Relaxed structures: La3YO6

The amount of F in La3YO6 was varied, by putting it in place of one O atom (site 6 of 6) in cells of 20 and 10 atoms. In each cell the atoms and the lattice relaxed.

La3YO6 (Pm), relaxed in r2SCAN (VASP):
{"group": "Pm", "cell": {"a": 6.046, "b": 3.878, "c": 6.693, "beta": 90.21}, "sites": [["La", "1a", 0.243, 0, 0.3408], ["La", "1b", 0.2366, 0.5, 0.8279], ["La", "1b", 0.7526, 0.5, 0.1643], ["O", "1a", 0.3663, 0, 0.6688], ["O", "1a", 0.6573, 0, 0.3464], ["O", "1a", 0.9879, 0, 0.9831], ["O", "1b", 0.0097, 0.5, 0.5079], ["O", "1b", 0.3539, 0.5, 0.1671], ["O", "1b", 0.6534, 0.5, 0.821], ["Y", "1a", 0.7393, 0, 0.6728]]}

F substituting for O (site 6 of 6) in La3YO6 (Pm), 8.33% F, spin-polarized, relaxed in r2SCAN (VASP) (doubtful: the result may have an error that comes from the set-up or the analysis):
20
Lattice="-5.9589 3.9703 -0.0657 5.9589 3.9703 0.0657 -0.0731 3.9703 -6.6969" pbc="T T T"
O -0.14 3.991 -6.577
O -0.14 7.919 -6.577
La 1.365 5.955 -5.584
La 1.371 9.926 -5.496
O -2.098 5.955 -5.427
O 3.83 5.955 -5.442
Y -1.663 3.935 -4.602
Y -1.663 7.976 -4.602
O -3.902 7.986 -4.49
O 2.057 7.895 -4.424
O -5.897 5.955 -3.422
F -0.001 5.955 -3.388
O -1.986 4.01 -2.39
O -1.986 7.9 -2.39
La 1.465 3.906 -2.185
La 1.465 8.004 -2.185
La -1.526 1.985 -1.152
O -3.825 5.955 -1.183
O 2.001 5.955 -1.197
La -1.448 5.955 -1.087

F substituting for O (site 6 of 6) in La3YO6 (Pm), 8.33% F, spin-polarized, relaxed in PBEsol (VASP) (doubtful: the result may have an error that comes from the set-up or the analysis):
20
Lattice="-5.8824 3.9411 -0.0622 5.8824 3.9411 0.0622 -0.0687 3.9411 -6.656" pbc="T T T"
O -0.13 3.957 -6.548
O -0.13 7.866 -6.548
La 1.341 5.912 -5.553
La 1.356 9.853 -5.467
O -2.058 5.912 -5.398
O 3.776 5.912 -5.413
Y -1.636 3.902 -4.57
Y -1.636 7.921 -4.57
O -3.853 7.925 -4.462
O 2.03 7.84 -4.4
O -5.823 5.912 -3.4
F 0.007 5.912 -3.356
O -1.968 3.979 -2.37
O -1.968 7.844 -2.37
La 1.442 3.88 -2.171
La 1.442 7.943 -2.171
O -3.778 5.912 -1.173
O 1.988 5.912 -1.181
La -1.498 1.971 -1.14
La -1.424 5.912 -1.077

F substituting for O (site 6 of 6) in La3YO6 (Pm), 16.7% F, relaxed in r2SCAN (VASP) (doubtful: the result may have an error that comes from the set-up or the analysis):
10
Lattice="0 -4.0463 0 -5.8838 0 -0.1174 -0.1213 0 -6.727" pbc="T T T"
O -0.183 0 -6.618
La -4.556 -2.023 -5.7
O -2.099 -2.023 -5.471
Y -1.739 0 -4.713
O -3.973 0 -4.506
F -5.853 -2.023 -3.457
O -1.898 0 -2.475
La -4.409 0 -2.225
O -3.888 -2.023 -1.299
La -1.488 -2.023 -1.124

F substituting for O (site 6 of 6) in La3YO6 (Pm), 16.7% F, relaxed in PBEsol (VASP) (doubtful: the result may have an error that comes from the set-up or the analysis):
10
Lattice="0 -4.0142 0 -5.8125 0 -0.1128 -0.1154 0 -6.6866" pbc="T T T"
O -0.172 0 -6.587
La -4.504 -2.007 -5.666
O -2.07 -2.007 -5.444
Y -1.714 0 -4.68
O -3.924 0 -4.48
F -5.782 -2.007 -3.431
O -1.884 0 -2.451
La -4.354 0 -2.209
O -3.833 -2.007 -1.281
La -1.459 -2.007 -1.111
